Relaxed structures: Na2SO4

In Na2SO4, one O atom in 16 was replaced by N, F or Cl. All runs used one cell of 28 atoms, in which the atoms and the lattice relaxed.

N substituting for O in Na2SO4 (Fddd), 1 in 16, spin-polarized, relaxed in r2SCAN:
28
Lattice="5.8854 0.0351 0.0294 -0.0014 4.8945 -6.149 0.0607 4.8858 6.142" pbc="T T T"
O 0.627 3.364 -3.877
O 5.283 6.478 -3.884
Na 1.463 5.51 -3.098
S 4.382 7.328 -3.058
Na 4.413 4.267 -3.028
O 3.473 6.404 -2.323
O 2.364 3.295 -2.225
O 3.846 0.889 -0.809
O 5.04 4.07 -0.798
O 0.908 5.751 -0.848
O 2.195 8.914 -0.835
S 2.966 0.024 0.02
Na 0.022 1.823 -0.012
Na 2.955 3.105 0.012
S 0.04 4.897 -0.002
Na 3.026 6.728 -0.044
Na 0.089 7.986 0.066
O 2.083 0.916 0.816
O 0.883 4.007 0.833
O 5.089 5.827 0.867
O 3.855 8.949 0.894
O 2.369 6.469 2.203
O 3.55 3.359 2.277
Na 1.492 4.29 3.083
Na 4.465 5.593 3.074
S 1.542 7.341 3.072
O 0.676 6.467 3.902
N 5.302 3.314 3.991

N substituting for O in Na2SO4 (Fddd), 1 in 16, spin-polarized, relaxed in PBEsol:
28
Lattice="5.9069 0.0335 0.0272 -0.0005 4.9308 -6.1768 0.057 4.9158 6.1647" pbc="T T T"
O 0.633 3.387 -3.904
O 5.302 6.527 -3.907
Na 1.475 5.549 -3.113
S 4.402 7.382 -3.064
Na 4.432 4.294 -3.042
O 3.496 6.445 -2.323
O 2.372 3.321 -2.235
O 0.902 5.791 -0.86
O 3.862 0.891 -0.818
O 5.056 4.089 -0.806
O 2.196 8.975 -0.842
S 2.977 0.024 0.019
Na 0.025 1.839 -0.018
Na 2.965 3.123 0.009
S 0.035 4.929 -0.006
Na 3.029 6.777 -0.044
Na 0.078 8.037 0.049
O 2.093 0.926 0.818
O 0.89 4.039 0.833
O 5.099 5.859 0.866
O 3.868 9.012 0.895
O 2.381 6.512 2.209
O 3.549 3.368 2.29
Na 1.486 4.319 3.097
Na 4.48 5.614 3.083
S 1.545 7.39 3.078
O 0.672 6.513 3.91
N 5.325 3.337 3.995

F substituting for O in Na2SO4 (Fddd), 1 in 16, spin-polarized, relaxed in r2SCAN:
28
Lattice="6.0027 0.1526 0.041 0.0852 4.8998 -6.0781 0.1719 4.9471 6.1157" pbc="T T T"
O 0.757 3.376 -3.94
O 5.433 6.48 -3.794
Na 1.492 5.5 -3.052
Na 4.581 4.187 -2.978
S 4.468 7.272 -2.991
O 3.5 6.36 -2.307
O 2.431 3.368 -2.219
O 0.933 5.826 -0.808
O 2.578 9.077 -0.848
O 3.961 1.045 -0.709
O 5.204 4.234 -0.748
S 3.077 0.111 0.036
Na 0.062 1.846 0.004
Na 3.036 3.184 0.004
Na 3.175 6.843 0.041
Na 0.244 8.087 -0.018
S 6.091 5.098 0.08
O 2.136 0.941 0.833
O 0.956 4.054 0.849
O 5.254 5.971 0.939
O 4.152 9.077 0.944
O 3.695 3.401 2.269
O 2.588 6.526 2.263
Na 1.689 4.432 3.061
S 1.735 7.445 3.061
Na 4.714 5.605 3.172
O 0.824 6.632 3.896
F 5.868 3.936 4.039

F substituting for O in Na2SO4 (Fddd), 1 in 16, spin-polarized, relaxed in PBEsol:
28
Lattice="6.0157 0.1398 0.0339 0.0815 4.9347 -6.1106 0.1533 4.9841 6.1496" pbc="T T T"
O 0.74 3.394 -3.949
O 5.441 6.532 -3.828
Na 1.497 5.537 -3.066
Na 4.581 4.24 -3.001
S 4.484 7.337 -3.005
O 3.52 6.414 -2.305
O 2.438 3.391 -2.234
O 5.208 4.238 -0.76
O 0.915 5.868 -0.821
O 2.542 9.123 -0.841
O 3.954 1.034 -0.735
S 3.077 0.097 0.031
Na 0.056 1.86 0.003
Na 3.037 3.186 -0.001
Na 3.169 6.883 0.041
Na 0.227 8.14 -0.012
S 6.092 5.116 0.068
O 2.138 0.933 0.841
O 0.959 4.088 0.849
O 5.246 5.988 0.934
O 4.149 9.138 0.939
O 3.684 3.419 2.276
O 2.572 6.58 2.269
Na 1.681 4.461 3.077
S 1.717 7.497 3.081
Na 4.709 5.644 3.177
O 0.816 6.67 3.927
F 5.852 3.942 4.05

Cl substituting for O in Na2SO4 (Fddd), 1 in 16, spin-polarized, relaxed in r2SCAN:
28
Lattice="6.3615 0.5297 0.0099 0.4306 5.1185 -6.05 0.4591 5.0527 5.9923" pbc="T T T"
O 6.003 6.966 -3.902
O 1.013 3.831 -3.726
S 1.96 2.893 -3.077
Na 1.876 6.027 -3.069
S 5.049 7.78 -3.122
Na 5.166 4.774 -2.914
O 3.072 3.658 -2.469
O 4.066 6.902 -2.413
O 1.259 2.077 -2.072
O 0.854 5.684 -0.979
O 4.407 1.422 -0.552
O 5.475 4.55 -0.574
Na 3.276 3.433 -0.137
Na 4.043 7.591 -0.108
S 3.47 0.394 -0.024
Na 0.207 1.754 -0.036
S 6.524 5.395 0.047
Na 7.021 8.331 0.439
O 2.4 1.079 0.74
O 1.136 4.003 0.747
O 5.061 9.591 0.801
O 5.887 6.344 1.022
O 2.96 7.011 1.871
O 3.971 3.716 2.111
Na 2.095 4.963 2.759
Na 4.927 5.86 3.105
Cl 0.434 3.609 4.096
O 3.377 4.685 4.824

Cl substituting for O in Na2SO4 (Fddd), 1 in 16, spin-polarized, relaxed in PBEsol:
28
Lattice="6.3606 0.5052 0.0212 0.3981 5.1426 -6.0813 0.447 5.091 6.0371" pbc="T T T"
O 5.971 6.983 -3.916
O 0.989 3.817 -3.748
S 1.937 2.88 -3.077
Na 1.859 6.022 -3.088
S 5.04 7.822 -3.11
Na 5.138 4.8 -2.924
O 3.032 3.664 -2.443
O 4.045 6.94 -2.395
O 1.22 2.05 -2.084
O 0.866 5.75 -0.974
O 4.396 1.391 -0.576
O 5.483 4.568 -0.585
Na 3.273 3.421 -0.112
Na 4.005 7.61 -0.086
S 3.451 0.371 -0.021
Na 0.189 1.8 -0.023
S 6.521 5.426 0.055
Na 6.972 8.385 0.453
O 2.389 1.081 0.748
O 1.133 4.056 0.762
O 5.005 9.634 0.829
O 5.861 6.374 1.026
O 2.962 7.039 1.924
O 3.977 3.73 2.14
Na 2.083 4.967 2.796
Na 4.918 5.894 3.12
Cl 0.369 3.612 4.097
O 3.323 4.682 4.886
